Relaxed structures: Ru3Co4Ge2Si2

In Ru3Co4Ge2Si2, one Ru atom in 9 (7-fold site) was replaced by Mn, Fe or Pt. All runs used one cell of 33 atoms, in which the atoms and the lattice relaxed.

Ru3Co4Ge2Si2 (P3m1), spin-polarized, relaxed in r2SCAN:
{"group": "P3m1", "cell": {"a": 3.951, "c": 10.55}, "sites": [["Co", "1a", 0, 0, 0.4884], ["Co", "1b", "1/3", "2/3", 0.3678], ["Co", "1b", "1/3", "2/3", 0.8846], ["Co", "1c", "2/3", "1/3", 0.2408], ["Ge", "1c", "2/3", "1/3", 0.0165], ["Ge", "1c", "2/3", "1/3", 0.4821], ["Ru", "1b", "1/3", "2/3", 0.1236], ["Ru", "1b", "1/3", "2/3", 0.6257], ["Ru", "1c", "2/3", "1/3", 0.7886], ["Si", "1a", 0, 0, 0.2684], ["Si", "1a", 0, 0, 0.7135]]}

Mn substituting for Ru (7-fold site) in Ru3Co4Ge2Si2 (P3m1), 1 in 9, spin-polarized, relaxed in r2SCAN:
{"group": "P31m", "cell": {"a": 6.853, "c": 10.541}, "sites": [["Co", "1a", 0, 0, 0.765], ["Co", "2b", "1/3", "2/3", 0.7642], ["Co", "3c", 0, 0.3355, 0.5083], ["Co", "3c", 0, 0.6647, 0.6309], ["Co", "3c", 0, 0.6761, 0.1142], ["Ge", "1a", 0, 0, 0.5225], ["Ge", "1a", 0, 0, 0.9883], ["Ge", "2b", "1/3", "2/3", 0.5184], ["Ge", "2b", "1/3", "2/3", 0.9884], ["Mn", "1a", 0, 0, 0.2226], ["Ru", "2b", "1/3", "2/3", 0.2144], ["Ru", "3c", 0, 0.6669, 0.8747], ["Ru", "3c", 0, 0.683, 0.3702], ["Si", "3c", 0, 0.3333, 0.7274], ["Si", "3c", 0, 0.3473, 0.2847]]}

Mn substituting for Ru (7-fold site) in Ru3Co4Ge2Si2 (P3m1), 1 in 9, spin-polarized, relaxed in PBEsol:
{"group": "P31m", "cell": {"a": 6.789, "c": 10.355}, "sites": [["Co", "1a", 0, 0, 0.2456], ["Co", "2b", "1/3", "2/3", 0.2515], ["Co", "3c", 0, 0.3351, 0.4829], ["Co", "3c", 0, 0.6689, 0.3685], ["Co", "3c", 0, 0.6886, 0.8827], ["Ge", "1a", 0, 0, 0.015], ["Ge", "1a", 0, 0, 0.4859], ["Ge", "2b", "1/3", "2/3", 0.015], ["Ge", "2b", "1/3", "2/3", 0.4906], ["Mn", "1a", 0, 0, 0.7863], ["Ru", "2b", "1/3", "2/3", 0.7861], ["Ru", "3c", 0, 0.6634, 0.1247], ["Ru", "3c", 0, 0.6732, 0.6255], ["Si", "3c", 0, 0.3332, 0.2561], ["Si", "3c", 0, 0.3334, 0.7199]]}

Fe substituting for Ru (7-fold site) in Ru3Co4Ge2Si2 (P3m1), 1 in 9, spin-polarized, relaxed in r2SCAN:
{"group": "P31m", "cell": {"a": 6.827, "c": 10.544}, "sites": [["Co", "1a", 0, 0, 0.2403], ["Co", "2b", "1/3", "2/3", 0.2373], ["Co", "3c", 0, 0.335, 0.491], ["Co", "3c", 0, 0.6647, 0.3686], ["Co", "3c", 0, 0.6828, 0.8819], ["Fe", "1a", 0, 0, 0.7881], ["Ge", "1a", 0, 0, 0.0157], ["Ge", "1a", 0, 0, 0.4792], ["Ge", "2b", "1/3", "2/3", 0.0123], ["Ge", "2b", "1/3", "2/3", 0.4813], ["Ru", "2b", "1/3", "2/3", 0.7865], ["Ru", "3c", 0, 0.6661, 0.1238], ["Ru", "3c", 0, 0.6794, 0.628], ["Si", "3c", 0, 0.3329, 0.2711], ["Si", "3c", 0, 0.3391, 0.7163]]}

Fe substituting for Ru (7-fold site) in Ru3Co4Ge2Si2 (P3m1), 1 in 9, spin-polarized, relaxed in PBEsol:
{"group": "P31m", "cell": {"a": 6.785, "c": 10.361}, "sites": [["Co", "1a", 0, 0, 0.2463], ["Co", "2b", "1/3", "2/3", 0.2496], ["Co", "3c", 0, 0.3125, 0.8823], ["Co", "3c", 0, 0.3323, 0.3684], ["Co", "3c", 0, 0.665, 0.4845], ["Fe", "1a", 0, 0, 0.7854], ["Ge", "1a", 0, 0, 0.0138], ["Ge", "1a", 0, 0, 0.4857], ["Ge", "2b", "1/3", "2/3", 0.0144], ["Ge", "2b", "1/3", "2/3", 0.4892], ["Ru", "2b", "1/3", "2/3", 0.7855], ["Ru", "3c", 0, 0.3278, 0.6257], ["Ru", "3c", 0, 0.3349, 0.1245], ["Si", "3c", 0, 0.6667, 0.2576], ["Si", "3c", 0, 0.6695, 0.7208]]}

Pt substituting for Ru (7-fold site) in Ru3Co4Ge2Si2 (P3m1), 1 in 9, spin-polarized, relaxed in r2SCAN:
{"group": "P31m", "cell": {"a": 6.848, "c": 10.607}, "sites": [["Co", "1a", 0, 0, 0.2384], ["Co", "2b", "1/3", "2/3", 0.2378], ["Co", "3c", 0, 0.3326, 0.3687], ["Co", "3c", 0, 0.3385, 0.8882], ["Co", "3c", 0, 0.6657, 0.4903], ["Ge", "1a", 0, 0, 0.0164], ["Ge", "1a", 0, 0, 0.4759], ["Ge", "2b", "1/3", "2/3", 0.015], ["Ge", "2b", "1/3", "2/3", 0.4793], ["Pt", "1a", 0, 0, 0.7826], ["Ru", "2b", "1/3", "2/3", 0.7882], ["Ru", "3c", 0, 0.332, 0.6255], ["Ru", "3c", 0, 0.3335, 0.1255], ["Si", "3c", 0, 0.6611, 0.7123], ["Si", "3c", 0, 0.6666, 0.2715]]}

Pt substituting for Ru (7-fold site) in Ru3Co4Ge2Si2 (P3m1), 1 in 9, spin-polarized, relaxed in PBEsol:
{"group": "P31m", "cell": {"a": 6.808, "c": 10.449}, "sites": [["Co", "1a", 0, 0, 0.7511], ["Co", "2b", "1/3", "2/3", 0.7529], ["Co", "3c", 0, 0.3349, 0.515], ["Co", "3c", 0, 0.655, 0.1116], ["Co", "3c", 0, 0.666, 0.6318], ["Ge", "1a", 0, 0, 0.5191], ["Ge", "1a", 0, 0, 0.9815], ["Ge", "2b", "1/3", "2/3", 0.5158], ["Ge", "2b", "1/3", "2/3", 0.983], ["Pt", "1a", 0, 0, 0.2149], ["Ru", "2b", "1/3", "2/3", 0.2132], ["Ru", "3c", 0, 0.6683, 0.8741], ["Ru", "3c", 0, 0.6689, 0.3749], ["Si", "3c", 0, 0.3336, 0.741], ["Si", "3c", 0, 0.3372, 0.2862]]}
